Tetragonal CdHg4Se5 from first principles

CdHg4Se5 was modelled from CdHg4Te5 (I-4; itself made from HgTe by substitution) by replacing Te by Se.

The geometry is from r2SCAN (our DFT code, 500 eV cutoff) under symmetry constraints. Single-point runs followed with the hybrid HSE06 (VASP).

Computing times, on virtual CPUs of a shared Intel Xeon server
Method | k-points | One run
r2SCAN (our DFT code) | 4×4×4 | 2.4 min on 1 CPU
mBJ (VASP) | 4×4×4 | not given
HSE06 (VASP) | 2×2×2 | not given
B1WC (VASP) | 2×2×2 | not given
One run is the wall time to compute the 10-atom cell from scratch, at fixed geometry with those k-points, plus any analysis of its bands, orbitals and charges, which differs between methods.

Spin-orbit coupling is left out of the properties listed below, though the crystal holds Hg. For the thermal conductivity, force constants were fitted to randomly displaced supercells, with k-meshes of their own, for the phonons' Boltzmann equation with three-phonon, four-phonon and isotope scattering. The crystal is perfect, ordered and at its 0 K volume, and conduction and scattering by electrons are left out. With r2SCAN or PBEsol, half of about 90 measured crystals came within a fifth and nine in ten within a factor of 2, not counting the softest and most anharmonic, for which no value is given. Heat that tunnels between modes is added, by Wigner's formula. Where a gap was too narrow for Born charges, long-range dipole forces are left out, which in tests changed a value by up to about 10%. Where vibrations are sensitive to thermal motion, as here, PBEsol has typically come out a sixth too low. A random alloy can conduct several times less than an ordered one, and tens of times less if its masses differ widely.

The crystal is tetragonal (I-4). Its primitive cell in POSCAR format:
CdHg4Se5
1.0
-4.8808 4.8808 3.0869
4.8808 -4.8808 3.0869
4.8808 4.8808 -3.0869
Cd Se Hg
1 5 4
Direct
0.5 0.5 0
0.4507 0.3509 0.2983
0.25 0.75 0.5
0.0527 0.1525 0.7017
0.8475 0.5493 0.9002
0.6491 0.9473 0.0998
0.8999 0.7004 0.6003
0.7004 0.1001 0.8005
0.2996 0.8999 0.1995
0.1001 0.2996 0.3997

Band gap (eV): r2SCAN gives 0.00, HSE06 gives 0.17
Formation energy (eV/atom): r2SCAN gives −0.353
Volume per atom (Å³): r2SCAN gives 29.41
Mean lattice thermal conductivity at 300 K (W/(m K)): r2SCAN gives 0.531

It has no band gap in r2SCAN. PBEsol in our DFT code disagrees on the mean lattice thermal conductivity at 300 K, giving 0.939 W/(m K).

The measured highest zone-centre phonon is 179.6 cm⁻¹ (Lyons et al., 2019; on samples of about this composition whose sites are disordered), while r2SCAN gives 181 cm⁻¹.

At 0 K, r2SCAN finds no imaginary vibration at the zone centre.